Relaxed structures from a DFT study of Ge on Mo's site in MoS2 (P63/mmc)

They can include metastable forms and reference structures, such as a clean host or a free molecule. Learned potentials proposed many of the starting structures, and made any amorphous part.

A periodic cell (GeMo17S36), relaxed in r2SCAN+rVV10:
54
Lattice="9.5196 0 0 4.7598 8.2442 0 0 0 12.4361" pbc="T T T"
S 4.75 0.914 1.529
S 7.975 6.423 1.509
S 11.08 6.41 1.506
S 1.624 0.862 1.578
S 7.885 0.878 1.577
S 3.187 3.677 1.554
S 6.356 3.669 1.555
S 9.504 3.713 1.584
S 4.767 6.451 1.562
Mo 6.264 1.832 3.104
Ge 9.536 1.837 3.113
Mo 3.228 1.853 3.103
Mo 4.771 4.606 3.103
Mo 11.139 4.638 3.103
Mo 7.919 4.657 3.103
Mo 6.438 7.266 3.103
Mo 9.526 7.327 3.103
Mo 12.612 7.252 3.102
S 1.628 0.859 4.633
S 7.882 0.876 4.633
S 9.505 3.715 4.627
S 4.767 6.45 4.643
S 4.75 0.913 4.677
S 3.187 3.676 4.652
S 6.356 3.668 4.651
S 7.975 6.423 4.697
S 11.081 6.41 4.699
S 3.172 1.832 7.771
S 6.346 1.831 7.77
S 9.519 1.831 7.77
S 4.759 4.58 7.771
S 7.933 4.579 7.771
S 11.106 4.579 7.77
S 6.345 7.328 7.772
S 9.52 7.33 7.774
S 12.692 7.329 7.771
Mo 1.589 0.919 9.325
Mo 4.763 0.921 9.325
Mo 7.936 0.919 9.325
Mo 3.176 3.667 9.325
Mo 6.349 3.667 9.325
Mo 9.523 3.666 9.325
Mo 4.763 6.416 9.326
Mo 7.936 6.415 9.325
Mo 11.11 6.415 9.325
S 3.172 1.832 10.881
S 6.347 1.831 10.88
S 9.519 1.831 10.88
S 4.759 4.58 10.879
S 7.933 4.579 10.878
S 11.105 4.579 10.879
S 6.346 7.329 10.88
S 9.521 7.329 10.877
S 12.692 7.329 10.881

A periodic cell (GeMo17S36, atomic moments summing to 1.7 μB), relaxed in r2SCAN+rVV10:
54
Lattice="9.5196 0 0 4.7598 8.2442 0 0 0 12.4361" pbc="T T T"
S 4.768 0.898 1.503
S 7.957 6.431 1.508
S 11.092 6.434 1.506
S 1.63 0.884 1.58
S 7.902 0.898 1.582
S 3.154 3.656 1.569
S 6.357 3.667 1.564
S 9.514 3.725 1.579
S 4.765 6.418 1.563
Mo 3.263 1.797 3.104
Mo 6.263 1.811 3.104
Ge 9.539 1.851 3.11
Mo 4.755 4.576 3.104
Mo 7.905 4.669 3.104
Mo 11.121 4.677 3.104
Mo 6.405 7.261 3.104
Mo 9.525 7.335 3.104
Mo 12.637 7.267 3.104
S 1.633 0.882 4.632
S 7.9 0.896 4.629
S 3.154 3.656 4.639
S 6.357 3.666 4.644
S 9.514 3.726 4.632
S 4.765 6.417 4.646
S 4.769 0.897 4.705
S 7.957 6.429 4.701
S 11.093 6.433 4.702
S 3.172 1.831 7.77
S 6.347 1.831 7.77
S 9.519 1.832 7.769
S 4.758 4.579 7.77
S 7.932 4.579 7.771
S 11.105 4.579 7.77
S 6.345 7.328 7.771
S 9.52 7.329 7.773
S 12.693 7.329 7.77
Mo 1.589 0.919 9.324
Mo 4.763 0.92 9.325
Mo 7.937 0.92 9.324
Mo 3.175 3.667 9.325
Mo 6.349 3.667 9.325
Mo 9.522 3.667 9.324
Mo 4.762 6.415 9.324
Mo 7.935 6.415 9.325
Mo 11.111 6.415 9.324
S 3.172 1.831 10.879
S 6.347 1.831 10.879
S 9.519 1.832 10.879
S 4.758 4.579 10.879
S 7.932 4.579 10.878
S 11.106 4.58 10.879
S 6.345 7.328 10.878
S 9.52 7.328 10.876
S 12.693 7.329 10.879

A periodic cell (GeMo17S36, charge +2), relaxed in r2SCAN+rVV10:
54
Lattice="9.5196 0 0 4.7598 8.2442 0 0 0 12.4361" pbc="T T T"
S 7.78 0.82 1.394
S 1.694 0.779 1.524
S 4.723 0.907 1.581
S 6.332 3.684 1.596
S 9.45 3.806 1.569
S 4.77 6.374 1.577
S 7.961 6.418 1.572
S 11.074 6.373 1.581
S 3.131 3.636 1.659
Ge 9.477 1.77 2.596
Mo 6.29 1.847 3.098
Mo 12.684 7.263 3.08
Mo 3.2 1.789 3.204
Mo 4.75 4.573 3.162
Mo 11.084 4.624 3.211
Mo 7.899 4.663 3.194
Mo 6.393 7.251 3.156
Mo 9.522 7.332 3.157
S 8.145 1.047 4.408
S 1.623 0.842 4.661
S 4.813 0.917 4.712
S 6.346 3.644 4.707
S 3.153 3.656 4.734
S 9.48 3.768 4.704
S 4.741 6.425 4.694
S 11.138 6.472 4.71
S 7.95 6.439 4.757
S 3.172 1.826 7.75
S 6.347 1.827 7.747
S 4.757 4.577 7.745
S 7.941 4.579 7.747
S 11.1 4.578 7.745
S 6.349 7.333 7.747
S 12.694 7.331 7.745
S 9.522 1.833 7.754
S 9.52 7.331 7.751
Mo 1.592 0.919 9.3
Mo 4.764 0.921 9.297
Mo 7.941 0.922 9.3
Mo 3.177 3.669 9.291
Mo 6.352 3.668 9.287
Mo 9.524 3.67 9.3
Mo 4.765 6.417 9.289
Mo 7.939 6.418 9.292
Mo 11.112 6.415 9.292
S 3.173 1.835 10.85
S 6.346 1.838 10.843
S 4.758 4.581 10.841
S 7.927 4.583 10.843
S 11.111 4.583 10.847
S 6.346 7.325 10.845
S 9.522 7.325 10.846
S 12.694 7.322 10.84
S 9.52 1.832 10.853

A periodic cell (GeMo17S36, charge -2), relaxed in r2SCAN+rVV10:
54
Lattice="9.5196 0 0 4.7598 8.2442 0 0 0 12.4361" pbc="T T T"
S 4.766 0.904 1.498
S 7.952 6.425 1.527
S 11.098 6.426 1.504
S 1.611 0.885 1.579
S 7.913 0.902 1.587
S 3.159 3.656 1.554
S 6.348 3.67 1.553
S 9.508 3.707 1.575
S 4.765 6.406 1.555
Mo 3.245 1.806 3.096
Mo 6.267 1.821 3.095
Ge 9.54 1.847 3.095
Mo 4.751 4.571 3.095
Mo 7.913 4.639 3.094
Mo 11.117 4.651 3.095
Mo 6.386 7.276 3.096
Mo 9.526 7.333 3.095
Mo 12.648 7.263 3.097
S 1.614 0.882 4.614
S 7.913 0.899 4.606
S 3.158 3.657 4.636
S 6.349 3.671 4.636
S 9.508 3.702 4.613
S 4.765 6.405 4.638
S 4.766 0.903 4.694
S 7.952 6.424 4.664
S 11.097 6.425 4.687
S 3.173 1.831 7.753
S 6.348 1.83 7.753
S 9.52 1.832 7.754
S 4.759 4.579 7.753
S 7.933 4.578 7.754
S 11.105 4.579 7.754
S 6.345 7.327 7.755
S 9.521 7.328 7.755
S 12.693 7.329 7.752
Mo 1.589 0.917 9.31
Mo 4.763 0.919 9.311
Mo 7.936 0.918 9.311
Mo 3.175 3.665 9.311
Mo 6.349 3.665 9.311
Mo 9.522 3.667 9.312
Mo 4.762 6.414 9.312
Mo 7.936 6.414 9.311
Mo 11.11 6.414 9.311
S 3.171 1.83 10.869
S 6.348 1.83 10.87
S 9.52 1.831 10.868
S 4.759 4.579 10.869
S 7.932 4.579 10.868
S 11.106 4.579 10.869
S 6.346 7.329 10.869
S 9.521 7.328 10.867
S 12.693 7.33 10.87

A periodic cell (GeMo17S36, charge -1, atomic moments summing to 0.9 μB), relaxed in r2SCAN+rVV10:
54
Lattice="9.5196 0 0 4.7598 8.2442 0 0 0 12.4361" pbc="T T T"
S 4.758 0.923 1.521
S 7.968 6.44 1.52
S 11.092 6.428 1.519
S 1.621 0.891 1.583
S 7.899 0.909 1.59
S 3.179 3.685 1.56
S 6.359 3.685 1.563
S 9.504 3.72 1.589
S 4.77 6.445 1.568
Mo 3.238 1.849 3.106
Mo 6.267 1.838 3.106
Ge 9.556 1.868 3.11
Mo 4.767 4.601 3.106
Mo 11.137 4.649 3.107
Mo 7.916 4.671 3.107
Mo 6.422 7.287 3.106
Mo 9.524 7.343 3.106
Mo 12.632 7.279 3.106
S 1.624 0.888 4.63
S 7.9 0.908 4.622
S 6.358 3.683 4.649
S 9.505 3.72 4.629
S 4.77 6.444 4.645
S 4.758 0.922 4.691
S 3.18 3.684 4.653
S 7.968 6.441 4.693
S 11.093 6.429 4.694
S 3.172 1.832 7.768
S 6.347 1.831 7.767
S 9.519 1.832 7.767
S 4.759 4.58 7.768
S 7.933 4.579 7.768
S 11.105 4.579 7.767
S 6.345 7.328 7.769
S 9.52 7.33 7.77
S 12.693 7.329 7.767
Mo 1.589 0.919 9.323
Mo 4.763 0.921 9.324
Mo 7.936 0.919 9.324
Mo 3.175 3.667 9.324
Mo 6.349 3.667 9.323
Mo 9.522 3.667 9.323
Mo 4.762 6.415 9.324
Mo 7.935 6.415 9.323
Mo 11.11 6.415 9.324
S 3.171 1.832 10.88
S 6.347 1.831 10.88
S 9.519 1.831 10.879
S 4.759 4.579 10.879
S 7.932 4.579 10.878
S 11.105 4.579 10.879
S 6.345 7.329 10.879
S 9.521 7.328 10.877
S 12.692 7.329 10.88

A periodic cell (GeMo17S36, charge +1, atomic moments summing to 0.8 μB), relaxed in r2SCAN+rVV10:
54
Lattice="9.5196 0 0 4.7598 8.2442 0 0 0 12.4361" pbc="T T T"
S 7.803 0.833 1.401
S 1.698 0.781 1.525
S 4.734 0.906 1.573
S 6.319 3.688 1.588
S 9.466 3.806 1.563
S 4.762 6.363 1.573
S 7.959 6.417 1.558
S 11.08 6.392 1.573
S 3.103 3.625 1.663
Ge 9.485 1.775 2.615
Mo 6.301 1.848 3.09
Mo 6.378 7.233 3.14
Mo 12.69 7.274 3.086
Mo 3.214 1.768 3.202
Mo 4.732 4.563 3.157
Mo 7.885 4.658 3.165
Mo 11.067 4.654 3.215
Mo 9.524 7.334 3.153
S 8.154 1.048 4.423
S 1.633 0.846 4.655
S 4.827 0.913 4.71
S 3.135 3.641 4.732
S 6.341 3.649 4.692
S 9.491 3.772 4.693
S 4.745 6.414 4.688
S 7.943 6.432 4.746
S 11.138 6.489 4.716
S 3.172 1.825 7.747
S 6.35 1.828 7.747
S 4.757 4.577 7.745
S 7.938 4.578 7.747
S 11.101 4.58 7.745
S 6.347 7.334 7.748
S 9.523 7.332 7.75
S 12.694 7.333 7.747
S 9.521 1.832 7.754
Mo 1.591 0.92 9.304
Mo 4.764 0.921 9.299
Mo 7.94 0.921 9.306
Mo 3.176 3.666 9.294
Mo 6.35 3.667 9.294
Mo 9.524 3.67 9.302
Mo 4.764 6.415 9.294
Mo 7.939 6.417 9.296
Mo 11.111 6.416 9.297
S 4.758 4.578 10.848
S 7.929 4.583 10.85
S 3.175 1.835 10.855
S 6.345 1.837 10.851
S 9.521 1.834 10.86
S 11.109 4.582 10.853
S 6.346 7.324 10.851
S 9.522 7.327 10.852
S 12.695 7.322 10.85

A periodic cell (GeMo17S36, charge +1, atomic moments summing to 0.9 μB), relaxed in r2SCAN+rVV10:
54
Lattice="9.5196 0 0 4.7598 8.2442 0 0 0 12.4361" pbc="T T T"
S 4.76 0.941 1.494
S 3.16 3.7 1.548
S 6.352 3.704 1.547
S 4.763 6.475 1.547
S 7.961 6.467 1.487
S 11.081 6.467 1.489
S 1.626 0.91 1.562
S 7.891 0.932 1.568
S 9.505 3.763 1.571
Mo 3.252 1.845 3.087
Mo 6.256 1.854 3.094
Ge 9.52 1.871 3.119
Mo 4.752 4.628 3.089
Mo 7.895 4.711 3.093
Mo 11.124 4.712 3.088
Mo 6.415 7.293 3.09
Mo 12.621 7.299 3.088
Mo 9.518 7.372 3.09
S 1.635 0.912 4.625
S 7.883 0.925 4.628
S 3.158 3.698 4.625
S 6.349 3.705 4.636
S 9.506 3.766 4.62
S 4.761 6.47 4.635
S 4.756 0.941 4.687
S 7.961 6.469 4.697
S 11.082 6.465 4.691
S 3.184 1.83 7.764
S 6.359 1.829 7.762
S 9.531 1.828 7.762
S 4.771 4.577 7.762
S 7.945 4.577 7.762
S 11.118 4.576 7.761
S 6.357 7.325 7.764
S 9.531 7.327 7.766
S 12.706 7.326 7.763
Mo 1.602 0.916 9.315
Mo 4.776 0.919 9.315
Mo 7.95 0.917 9.315
Mo 3.188 3.665 9.315
Mo 6.363 3.665 9.314
Mo 9.535 3.663 9.314
Mo 4.775 6.412 9.315
Mo 7.947 6.413 9.315
Mo 11.124 6.412 9.314
S 3.183 1.829 10.867
S 6.36 1.829 10.867
S 9.532 1.829 10.868
S 4.771 4.577 10.867
S 7.944 4.576 10.866
S 11.118 4.577 10.867
S 6.357 7.326 10.867
S 9.533 7.325 10.863
S 12.704 7.325 10.867

A periodic cell (GeMo37S76, atomic moments summing to 1.7 μB), relaxed in r2SCAN+rVV10:
114
Lattice="-11.1062 -8.2442 0 1.5866 -13.7404 0 -3.1732 -5.4962 12.4361" pbc="T T T"
S -1.625 -15.588 1.534
S -7.937 -15.533 1.536
S -6.344 -12.834 1.546
S -3.207 -12.838 1.535
S -7.882 -10.112 1.534
S -6.293 -7.351 1.537
S -0.011 -7.274 1.538
S -4.766 -4.584 1.549
S -1.592 -4.556 1.548
S -7.861 -21.119 1.582
S -9.542 -18.267 1.589
S -6.361 -18.332 1.568
S -4.771 -15.583 1.552
S -9.521 -12.808 1.55
S -0.034 -12.829 1.593
S -11.106 -10.057 1.569
S -4.742 -10.087 1.552
S -1.591 -10.069 1.561
S -3.157 -7.318 1.551
Ge -9.508 -20.152 3.111
Mo -6.244 -20.19 3.108
Mo -4.763 -17.412 3.108
Mo -7.921 -17.317 3.108
Mo -6.352 -14.652 3.108
Mo -3.19 -14.66 3.108
Mo -0.07 -14.715 3.108
Mo -9.524 -14.633 3.108
Mo -11.109 -11.894 3.107
Mo -7.918 -11.919 3.108
Mo -4.767 -11.926 3.108
Mo -1.676 -11.906 3.108
Mo -9.434 -9.231 3.108
Mo -6.321 -9.175 3.108
Mo -3.167 -9.152 3.108
Mo -0.043 -9.071 3.108
Mo -4.74 -6.415 3.108
Mo -1.584 -6.376 3.108
Mo -3.189 -3.663 3.108
S -7.861 -21.119 4.635
S -9.542 -18.267 4.627
S -6.361 -18.331 4.648
S -0.035 -12.83 4.624
S -11.106 -10.057 4.646
S -3.179 -18.325 4.667
S -4.771 -15.583 4.664
S -1.625 -15.588 4.681
S -11.117 -15.518 4.678
S -7.937 -15.533 4.68
S -9.522 -12.808 4.665
S -6.344 -12.833 4.669
S -3.207 -12.838 4.681
S -7.882 -10.112 4.681
S -4.742 -10.087 4.663
S -1.591 -10.069 4.654
S -6.293 -7.351 4.679
S -3.157 -7.318 4.665
S -1.592 -4.556 4.668
S -11.106 -22.901 7.77
S -9.519 -20.152 7.769
S -6.345 -20.152 7.769
S -11.105 -17.403 7.768
S -7.932 -17.404 7.769
S -4.759 -17.404 7.772
S -1.586 -17.404 7.773
S -12.693 -14.655 7.773
S -9.519 -14.655 7.772
S -6.344 -14.656 7.772
S -3.172 -14.657 7.773
S -11.106 -11.907 7.772
S -7.932 -11.908 7.772
S -4.759 -11.907 7.772
S -1.586 -11.908 7.769
S -9.519 -9.16 7.769
S -6.345 -9.159 7.771
S -3.172 -9.158 7.771
S -4.758 -6.411 7.773
Mo -9.519 -23.816 9.326
Mo -11.105 -21.068 9.325
Mo -7.932 -21.068 9.324
Mo -12.692 -18.32 9.325
Mo -9.519 -18.32 9.324
Mo -6.346 -18.32 9.326
Mo -3.172 -18.319 9.328
Mo -11.105 -15.571 9.326
Mo -7.932 -15.572 9.326
Mo -4.759 -15.572 9.328
Mo -1.586 -15.571 9.328
Mo -12.692 -12.823 9.328
Mo -9.519 -12.823 9.327
Mo -6.345 -12.824 9.327
Mo -3.172 -12.824 9.327
Mo -7.932 -10.075 9.326
Mo -4.759 -10.075 9.326
Mo -6.345 -7.327 9.326
Mo -3.172 -7.327 9.328
S -11.105 -22.899 10.883
S -7.933 -22.9 10.881
S -12.691 -20.152 10.88
S -9.518 -20.152 10.879
S -6.346 -20.152 10.88
S -11.105 -17.405 10.88
S -7.933 -17.404 10.88
S -4.76 -17.404 10.884
S -1.585 -17.404 10.884
S -12.691 -14.656 10.884
S -9.518 -14.656 10.881
S -6.346 -14.656 10.883
S -3.172 -14.655 10.884
S -11.105 -11.907 10.884
S -7.932 -11.907 10.882
S -4.759 -11.907 10.881
S -6.346 -9.159 10.881
S -3.172 -9.159 10.882
S -4.76 -6.411 10.884

A periodic cell (GeMo37S76, charge -2), relaxed in r2SCAN+rVV10:
114
Lattice="-11.1062 -8.2442 0 1.5866 -13.7404 0 -3.1732 -5.4962 12.4361" pbc="T T T"
S -1.63 -15.601 1.539
S -7.935 -15.53 1.539
S -6.349 -12.827 1.546
S -3.213 -12.847 1.54
S -7.899 -10.1 1.539
S -6.305 -7.351 1.541
S -0.005 -7.279 1.542
S -7.892 -21.096 1.602
S -9.523 -18.272 1.601
S -6.355 -18.326 1.567
S -4.779 -15.585 1.558
S -0.046 -12.851 1.604
S -9.52 -12.805 1.557
S -11.114 -10.07 1.568
S -4.747 -10.088 1.558
S -1.581 -10.081 1.567
S -3.155 -7.33 1.554
S -4.772 -4.599 1.555
S -1.599 -4.564 1.555
Mo -6.257 -20.165 3.11
Ge -9.514 -20.149 3.11
Mo -4.77 -17.416 3.11
Mo -7.901 -17.323 3.11
Mo -3.196 -14.669 3.11
Mo -0.06 -14.728 3.11
Mo -9.522 -14.63 3.11
Mo -6.36 -14.64 3.11
Mo -11.114 -11.898 3.11
Mo -7.912 -11.908 3.11
Mo -4.772 -11.929 3.11
Mo -1.677 -11.922 3.109
Mo -9.469 -9.233 3.11
Mo -6.329 -9.173 3.11
Mo -3.163 -9.164 3.11
Mo -0.036 -9.075 3.109
Mo -4.741 -6.436 3.11
Mo -1.58 -6.385 3.11
Mo -3.202 -3.671 3.11
S -7.891 -21.096 4.619
S -9.524 -18.274 4.617
S -0.046 -12.852 4.615
S -6.355 -18.326 4.653
S -3.185 -18.34 4.665
S -4.779 -15.584 4.661
S -1.631 -15.602 4.681
S -11.111 -15.524 4.678
S -7.935 -15.53 4.681
S -9.52 -12.805 4.662
S -6.349 -12.827 4.673
S -3.213 -12.848 4.68
S -11.114 -10.07 4.653
S -7.899 -10.1 4.681
S -4.747 -10.089 4.662
S -1.581 -10.081 4.652
S -6.305 -7.351 4.679
S -3.155 -7.331 4.665
S -1.599 -4.564 4.665
S -11.106 -22.9 7.769
S -9.519 -20.152 7.767
S -6.345 -20.152 7.768
S -11.104 -17.402 7.767
S -7.932 -17.403 7.766
S -4.757 -17.404 7.772
S -1.585 -17.404 7.774
S -12.693 -14.654 7.774
S -9.519 -14.654 7.771
S -6.344 -14.656 7.772
S -3.172 -14.656 7.772
S -11.106 -11.908 7.773
S -7.933 -11.908 7.772
S -4.759 -11.907 7.771
S -1.585 -11.908 7.767
S -9.519 -9.159 7.768
S -6.345 -9.159 7.77
S -3.172 -9.158 7.77
S -4.758 -6.41 7.774
Mo -9.52 -23.816 9.328
Mo -11.106 -21.069 9.325
Mo -7.932 -21.069 9.325
Mo -12.692 -18.321 9.325
Mo -9.519 -18.32 9.324
Mo -6.346 -18.32 9.326
Mo -3.172 -18.32 9.331
Mo -11.106 -15.572 9.328
Mo -7.932 -15.572 9.326
Mo -4.758 -15.573 9.329
Mo -1.586 -15.572 9.329
Mo -12.692 -12.824 9.331
Mo -9.52 -12.824 9.33
Mo -6.346 -12.824 9.328
Mo -3.172 -12.824 9.327
Mo -7.933 -10.076 9.326
Mo -4.76 -10.076 9.327
Mo -6.346 -7.328 9.328
Mo -3.173 -7.327 9.33
S -11.105 -22.899 10.886
S -7.932 -22.899 10.883
S -12.691 -20.151 10.882
S -9.518 -20.152 10.881
S -6.346 -20.151 10.883
S -11.105 -17.405 10.881
S -7.933 -17.404 10.882
S -4.759 -17.404 10.887
S -1.585 -17.403 10.888
S -12.691 -14.655 10.888
S -9.518 -14.656 10.885
S -6.346 -14.656 10.885
S -3.171 -14.655 10.887
S -11.105 -11.907 10.888
S -7.932 -11.906 10.885
S -4.759 -11.907 10.884
S -6.346 -9.16 10.884
S -3.172 -9.16 10.884
S -4.76 -6.411 10.888

A periodic cell (GeMo37S76, charge -1, atomic moments summing to 0.9 μB), relaxed in r2SCAN+rVV10:
114
Lattice="-11.1062 -8.2442 0 1.5866 -13.7404 0 -3.1732 -5.4962 12.4361" pbc="T T T"
S -1.635 -15.577 1.535
S -7.931 -15.521 1.541
S -6.349 -12.806 1.547
S -3.216 -12.821 1.536
S -7.877 -10.08 1.534
S -6.296 -7.321 1.541
S 0.002 -7.257 1.542
S -7.867 -21.081 1.592
S -9.525 -18.271 1.601
S -6.336 -18.297 1.56
S -4.776 -15.557 1.555
S -9.519 -12.783 1.554
S -0.06 -12.827 1.596
S -4.737 -10.062 1.555
S -1.577 -10.054 1.566
S -11.104 -10.021 1.577
S -3.147 -7.302 1.552
S -4.759 -4.572 1.554
S -1.585 -4.536 1.552
Ge -9.495 -20.129 3.112
Mo -6.247 -20.124 3.11
Mo -4.758 -17.388 3.11
Mo -7.887 -17.322 3.11
Mo -0.092 -14.696 3.109
Mo -9.516 -14.611 3.11
Mo -6.359 -14.622 3.11
Mo -3.196 -14.643 3.109
Mo -11.105 -11.869 3.109
Mo -7.916 -11.888 3.109
Mo -4.771 -11.903 3.109
Mo -1.686 -11.892 3.109
Mo -9.42 -9.196 3.109
Mo -6.316 -9.149 3.109
Mo -3.156 -9.133 3.109
Mo -0.023 -9.056 3.11
Mo -4.731 -6.407 3.109
Mo -1.574 -6.36 3.11
Mo -3.187 -3.646 3.109
S -7.866 -21.081 4.628
S -9.525 -18.27 4.62
S -0.06 -12.827 4.623
S -11.104 -10.021 4.641
S -6.336 -18.297 4.66
S -3.172 -18.313 4.664
S -4.776 -15.557 4.664
S -1.635 -15.577 4.684
S -11.104 -15.501 4.678
S -7.931 -15.521 4.678
S -9.519 -12.782 4.665
S -6.348 -12.806 4.672
S -3.216 -12.821 4.682
S -7.877 -10.08 4.684
S -4.737 -10.062 4.663
S -1.578 -10.054 4.653
S -6.296 -7.321 4.678
S -3.147 -7.302 4.667
S -1.585 -4.535 4.667
S -11.106 -22.901 7.771
S -9.519 -20.153 7.768
S -6.345 -20.152 7.769
S -11.105 -17.403 7.768
S -7.932 -17.404 7.768
S -4.757 -17.404 7.773
S -1.586 -17.404 7.775
S -12.693 -14.654 7.774
S -9.519 -14.655 7.772
S -6.344 -14.656 7.773
S -3.172 -14.657 7.774
S -11.106 -11.907 7.773
S -7.933 -11.908 7.772
S -4.759 -11.908 7.772
S -1.586 -11.909 7.769
S -9.519 -9.16 7.769
S -6.345 -9.159 7.771
S -3.172 -9.158 7.771
S -4.758 -6.41 7.774
Mo -9.519 -23.815 9.328
Mo -11.105 -21.068 9.326
Mo -7.932 -21.068 9.324
Mo -12.692 -18.32 9.325
Mo -9.519 -18.32 9.324
Mo -6.346 -18.32 9.326
Mo -3.172 -18.32 9.331
Mo -11.105 -15.572 9.327
Mo -7.932 -15.572 9.326
Mo -4.758 -15.572 9.33
Mo -1.585 -15.572 9.33
Mo -12.692 -12.823 9.33
Mo -9.519 -12.823 9.329
Mo -6.345 -12.824 9.328
Mo -3.172 -12.824 9.328
Mo -7.932 -10.075 9.326
Mo -4.759 -10.075 9.328
Mo -6.345 -7.327 9.327
Mo -3.172 -7.327 9.329
S -11.105 -22.899 10.885
S -7.932 -22.899 10.882
S -12.691 -20.152 10.882
S -9.518 -20.152 10.88
S -6.347 -20.152 10.881
S -11.105 -17.405 10.88
S -7.933 -17.404 10.881
S -4.76 -17.405 10.886
S -1.586 -17.404 10.887
S -12.691 -14.656 10.886
S -9.518 -14.656 10.883
S -6.346 -14.656 10.884
S -3.172 -14.655 10.887
S -11.105 -11.907 10.886
S -7.932 -11.906 10.883
S -4.759 -11.907 10.883
S -6.346 -9.159 10.883
S -3.172 -9.159 10.883
S -4.76 -6.412 10.886

A periodic cell (GeMo17S36, charge +1, net moment 1 μB), relaxed in HSE06:
54
Lattice="9.5196 0 0 4.7598 8.2442 0 0 0 12.4361" pbc="T T T"
S 7.797 0.828 1.413
S 1.696 0.782 1.55
S 4.735 0.901 1.585
S 6.316 3.687 1.606
S 9.469 3.807 1.587
S 4.759 6.352 1.587
S 7.955 6.417 1.572
S 11.078 6.394 1.588
S 3.093 3.62 1.688
Ge 9.475 1.771 2.607
Mo 6.302 1.845 3.083
Mo 6.366 7.226 3.133
Mo 9.524 7.334 3.149
Mo 12.695 7.273 3.08
Mo 3.225 1.755 3.203
Mo 4.727 4.558 3.156
Mo 7.882 4.664 3.16
Mo 11.063 4.668 3.219
S 8.161 1.05 4.405
S 1.638 0.849 4.624
S 4.835 0.907 4.691
S 3.13 3.636 4.712
S 6.339 3.645 4.667
S 9.495 3.787 4.67
S 4.741 6.408 4.666
S 7.937 6.434 4.725
S 11.139 6.498 4.696
S 3.173 1.827 7.769
S 6.351 1.83 7.77
S 9.522 1.833 7.776
S 4.759 4.579 7.767
S 7.939 4.58 7.769
S 11.103 4.581 7.768
S 6.348 7.335 7.77
S 9.524 7.332 7.771
S 12.695 7.333 7.769
Mo 1.592 0.921 9.307
Mo 4.766 0.921 9.302
Mo 7.94 0.921 9.308
Mo 3.177 3.667 9.298
Mo 6.352 3.669 9.298
Mo 9.525 3.67 9.305
Mo 4.766 6.416 9.299
Mo 7.939 6.418 9.3
Mo 11.113 6.417 9.301
S 3.176 1.836 10.836
S 6.345 1.838 10.834
S 9.522 1.834 10.841
S 4.759 4.579 10.832
S 7.931 4.583 10.833
S 11.111 4.583 10.835
S 6.347 7.325 10.835
S 9.523 7.329 10.835
S 12.696 7.323 10.834

A periodic cell (GeMo17S36, net moment 2 μB), relaxed in HSE06:
54
Lattice="9.5196 0 0 4.7598 8.2442 0 0 0 12.4361" pbc="T T T"
S 4.766 0.897 1.522
S 7.955 6.429 1.526
S 11.091 6.433 1.524
S 1.629 0.883 1.599
S 7.9 0.897 1.601
S 3.152 3.655 1.588
S 6.355 3.666 1.583
S 9.512 3.724 1.598
S 4.763 6.417 1.582
Mo 3.263 1.797 3.104
Mo 6.263 1.811 3.104
Ge 9.539 1.85 3.11
Mo 4.755 4.576 3.104
Mo 7.905 4.669 3.104
Mo 11.12 4.677 3.104
Mo 6.404 7.261 3.104
Mo 9.525 7.335 3.104
Mo 12.637 7.267 3.104
S 1.632 0.881 4.613
S 7.899 0.895 4.61
S 3.152 3.655 4.62
S 6.356 3.665 4.625
S 9.512 3.725 4.613
S 4.763 6.416 4.627
S 4.767 0.896 4.686
S 7.956 6.428 4.682
S 11.091 6.432 4.683
S 3.174 1.833 7.789
S 6.348 1.832 7.789
S 9.521 1.833 7.788
S 4.76 4.58 7.789
S 7.934 4.58 7.79
S 11.107 4.58 7.788
S 6.346 7.329 7.79
S 9.521 7.33 7.792
S 12.694 7.33 7.789
Mo 1.589 0.919 9.324
Mo 4.763 0.921 9.325
Mo 7.937 0.92 9.324
Mo 3.175 3.667 9.325
Mo 6.349 3.667 9.325
Mo 9.523 3.667 9.324
Mo 4.762 6.415 9.325
Mo 7.935 6.415 9.325
Mo 11.111 6.415 9.324
S 3.173 1.833 10.861
S 6.349 1.833 10.861
S 9.521 1.833 10.86
S 4.76 4.58 10.86
S 7.934 4.58 10.859
S 11.107 4.581 10.86
S 6.346 7.33 10.859
S 9.522 7.329 10.857
S 12.694 7.33 10.86

A periodic cell (GeMo17S36, charge -1, net moment 1 μB), relaxed in HSE06:
54
Lattice="9.5196 0 0 4.7598 8.2442 0 0 0 12.4361" pbc="T T T"
S 4.758 0.923 1.543
S 7.971 6.436 1.537
S 11.09 6.426 1.541
S 1.623 0.892 1.604
S 7.897 0.909 1.611
S 3.18 3.686 1.581
S 6.352 3.686 1.581
S 9.504 3.709 1.611
S 4.769 6.448 1.592
Mo 6.269 1.846 3.106
Mo 3.237 1.851 3.106
Ge 9.557 1.863 3.11
Mo 4.763 4.601 3.106
Mo 11.135 4.647 3.107
Mo 7.905 4.664 3.107
Mo 6.432 7.284 3.106
Mo 9.521 7.34 3.106
Mo 12.629 7.282 3.106
S 1.625 0.891 4.61
S 7.898 0.908 4.601
S 3.18 3.686 4.632
S 6.352 3.685 4.631
S 9.505 3.709 4.605
S 4.769 6.447 4.62
S 4.759 0.923 4.669
S 7.971 6.436 4.676
S 11.091 6.426 4.671
S 3.173 1.833 7.789
S 6.348 1.832 7.788
S 9.52 1.833 7.788
S 4.76 4.581 7.789
S 7.934 4.58 7.789
S 11.106 4.58 7.788
S 6.346 7.329 7.789
S 9.521 7.331 7.791
S 12.693 7.33 7.788
Mo 1.59 0.92 9.324
Mo 4.764 0.921 9.324
Mo 7.937 0.92 9.324
Mo 3.176 3.668 9.324
Mo 6.351 3.668 9.324
Mo 9.523 3.668 9.324
Mo 4.763 6.417 9.324
Mo 7.937 6.416 9.324
Mo 11.111 6.416 9.324
S 3.172 1.832 10.859
S 6.348 1.832 10.86
S 9.52 1.832 10.859
S 4.76 4.58 10.858
S 7.933 4.58 10.858
S 11.106 4.58 10.859
S 6.346 7.33 10.859
S 9.521 7.329 10.857
S 12.693 7.33 10.859
